Relaxed structures: NbS

In NbS, one Nb atom in 18 was replaced by Cr or Co. All runs used one cell of 36 atoms, in which the atoms and the lattice relaxed.

Cr substituting for Nb in NbS (P3m1), 1 in 18, spin-polarized, relaxed in r2SCAN:
{"group": "R3m", "cell": {"a": 9.904, "c": 19.873}, "sites": [["Cr", "3a", 0, 0, 0.3346], ["Nb", "3a", 0, 0, 0.0008], ["Nb", "3a", 0, 0, 0.1662], ["Nb", "3a", 0, 0, 0.4995], ["Nb", "3a", 0, 0, 0.6663], ["Nb", "3a", 0, 0, 0.834], ["Nb", "18c", 0.0002, 0.337, 0.3332], ["Nb", "18c", 0.0008, 0.3335, 0.4999], ["S", "9b", 0.1094, 0.5547, 0.7499], ["S", "9b", 0.1103, 0.2205, 0.2496], ["S", "9b", 0.1105, 0.221, 0.7508], ["S", "9b", 0.1105, 0.5553, 0.5839], ["S", "9b", 0.1108, 0.2215, 0.4164], ["S", "9b", 0.1109, 0.2218, 0.5827]]}

Cr substituting for Nb in NbS (P3m1), 1 in 18, spin-polarized, relaxed in PBEsol:
{"group": "R3m", "cell": {"a": 9.781, "c": 19.677}, "sites": [["Cr", "3a", 0, 0, 0.3354], ["Nb", "3a", 0, 0, 0.0006], ["Nb", "3a", 0, 0, 0.1662], ["Nb", "3a", 0, 0, 0.4998], ["Nb", "3a", 0, 0, 0.6664], ["Nb", "3a", 0, 0, 0.8338], ["Nb", "18c", 0.0001, 0.3326, 0.4999], ["Nb", "18c", 0.0003, 0.3352, 0.3332], ["S", "9b", 0.1089, 0.2178, 0.2507], ["S", "9b", 0.1094, 0.2188, 0.4156], ["S", "9b", 0.1096, 0.5548, 0.7498], ["S", "9b", 0.1105, 0.5552, 0.5836], ["S", "9b", 0.1107, 0.2215, 0.7505], ["S", "9b", 0.111, 0.222, 0.583]]}

Cr substituting for Nb in NbS (P3m1), 1 in 18, spin-polarized, relaxed in r2SCAN+rVV10:
{"group": "R3m", "cell": {"a": 9.872, "c": 19.845}, "sites": [["Cr", "3a", 0, 0, 0.3345], ["Nb", "3a", 0, 0, 0.0007], ["Nb", "3a", 0, 0, 0.1662], ["Nb", "3a", 0, 0, 0.4995], ["Nb", "3a", 0, 0, 0.6663], ["Nb", "3a", 0, 0, 0.834], ["Nb", "18c", 0.0002, 0.3368, 0.3332], ["Nb", "18c", 0.0007, 0.3334, 0.5], ["S", "9b", 0.1095, 0.5547, 0.7499], ["S", "9b", 0.1101, 0.2203, 0.2497], ["S", "9b", 0.1105, 0.5553, 0.5838], ["S", "9b", 0.1105, 0.221, 0.7507], ["S", "9b", 0.1106, 0.2212, 0.4163], ["S", "9b", 0.1109, 0.2219, 0.5828]]}

Cr substituting for Nb in NbS (P3m1), 1 in 18, spin-polarized, relaxed in HSE06:
{"group": "R3m", "cell": {"a": 9.822, "c": 19.761}, "sites": [["Cr", "3a", 0, 0, 0.3348], ["Nb", "3a", 0, 0, 0.0009], ["Nb", "3a", 0, 0, 0.1659], ["Nb", "3a", 0, 0, 0.4995], ["Nb", "3a", 0, 0, 0.6663], ["Nb", "3a", 0, 0, 0.834], ["Nb", "18c", 0.0002, 0.3378, 0.3332], ["Nb", "18c", 0.0011, 0.3339, 0.5], ["S", "9b", 0.1091, 0.5545, 0.7498], ["S", "9b", 0.1104, 0.2208, 0.7509], ["S", "9b", 0.1106, 0.2213, 0.2489], ["S", "9b", 0.1106, 0.5553, 0.584], ["S", "9b", 0.1107, 0.5553, 0.0835], ["S", "9b", 0.1109, 0.2218, 0.5826]]}

Cr substituting for Nb in NbS (P3m1), 1 in 18, spin-polarized, relaxed in HSEsol:
{"group": "R3m", "cell": {"a": 9.756, "c": 19.635}, "sites": [["Cr", "3a", 0, 0, 0.6684], ["Nb", "3a", 0, 0, 0.1675], ["Nb", "3a", 0, 0, 0.3343], ["Nb", "3a", 0, 0, 0.4993], ["Nb", "3a", 0, 0, 0.8326], ["Nb", "3a", 0, 0, 0.9996], ["Nb", "18c", 0.0003, 0.3377, 0.6665], ["Nb", "18c", 0.0011, 0.3339, 0.8333], ["S", "9b", 0.1091, 0.5545, 0.0832], ["S", "9b", 0.1103, 0.2206, 0.0842], ["S", "9b", 0.1104, 0.2207, 0.5826], ["S", "9b", 0.1105, 0.5552, 0.9174], ["S", "9b", 0.1109, 0.2217, 0.9159], ["S", "9b", 0.1109, 0.5555, 0.4166]]}

Co substituting for Nb in NbS (P3m1), 1 in 18, relaxed in r2SCAN:
{"group": "R3m", "cell": {"a": 9.875, "c": 19.931}, "sites": [["Co", "3a", 0, 0, 0.7023], ["Nb", "3a", 0, 0, 0.0025], ["Nb", "3a", 0, 0, 0.169], ["Nb", "3a", 0, 0, 0.3355], ["Nb", "3a", 0, 0, 0.5002], ["Nb", "3a", 0, 0, 0.8358], ["Nb", "18c", 0.0005, 0.3352, 0.5], ["Nb", "18c", 0.0012, 0.3372, 0.6669], ["S", "9b", 0.1082, 0.5541, 0.0837], ["S", "9b", 0.1094, 0.2188, 0.5828], ["S", "9b", 0.1098, 0.5549, 0.9183], ["S", "9b", 0.1102, 0.2205, 0.9173], ["S", "9b", 0.1105, 0.2209, 0.0852], ["S", "9b", 0.1105, 0.2209, 0.7505]]}

Co substituting for Nb in NbS (P3m1), 1 in 18, relaxed in PBEsol:
{"group": "R3m", "cell": {"a": 9.763, "c": 19.769}, "sites": [["Co", "3a", 0, 0, 0.3648], ["Nb", "3a", 0, 0, 0.1644], ["Nb", "3a", 0, 0, 0.5002], ["Nb", "3a", 0, 0, 0.667], ["Nb", "3a", 0, 0, 0.8334], ["Nb", "3a", 0, 0, 0.9999], ["Nb", "18c", 0.0006, 0.3348, 0.1648], ["Nb", "18c", 0.0014, 0.3366, 0.3315], ["S", "9b", 0.108, 0.554, 0.7482], ["S", "9b", 0.1083, 0.2167, 0.248], ["S", "9b", 0.1098, 0.5549, 0.5828], ["S", "9b", 0.1103, 0.2206, 0.5818], ["S", "9b", 0.1105, 0.2209, 0.4152], ["S", "9b", 0.1106, 0.2212, 0.7498]]}

Co substituting for Nb in NbS (P3m1), 1 in 18, relaxed in r2SCAN+rVV10:
{"group": "R3m", "cell": {"a": 9.845, "c": 19.9}, "sites": [["Co", "3a", 0, 0, 0.7014], ["Nb", "3a", 0, 0, 0.0024], ["Nb", "3a", 0, 0, 0.1688], ["Nb", "3a", 0, 0, 0.3356], ["Nb", "3a", 0, 0, 0.5002], ["Nb", "3a", 0, 0, 0.8357], ["Nb", "18c", 0.0005, 0.3351, 0.5001], ["Nb", "18c", 0.0012, 0.3369, 0.6669], ["S", "9b", 0.1081, 0.5541, 0.0837], ["S", "9b", 0.1091, 0.2182, 0.5831], ["S", "9b", 0.1099, 0.555, 0.9183], ["S", "9b", 0.1103, 0.2205, 0.9173], ["S", "9b", 0.1104, 0.2208, 0.7505], ["S", "9b", 0.1105, 0.2211, 0.0852]]}

Co substituting for Nb in NbS (P3m1), 1 in 18, relaxed in HSE06:
{"group": "R3m", "cell": {"a": 9.785, "c": 19.819}, "sites": [["Co", "3a", 0, 0, 0.7023], ["Nb", "3a", 0, 0, 0.0026], ["Nb", "3a", 0, 0, 0.1692], ["Nb", "3a", 0, 0, 0.3358], ["Nb", "3a", 0, 0, 0.5001], ["Nb", "3a", 0, 0, 0.8365], ["Nb", "18c", 0.0001, 0.3352, 0.5], ["Nb", "18c", 0.0009, 0.3371, 0.6667], ["S", "9b", 0.1078, 0.5539, 0.0838], ["S", "9b", 0.1091, 0.2183, 0.5828], ["S", "9b", 0.11, 0.555, 0.9183], ["S", "9b", 0.1103, 0.2207, 0.0851], ["S", "9b", 0.1104, 0.2207, 0.9172], ["S", "9b", 0.1104, 0.2208, 0.7507]]}
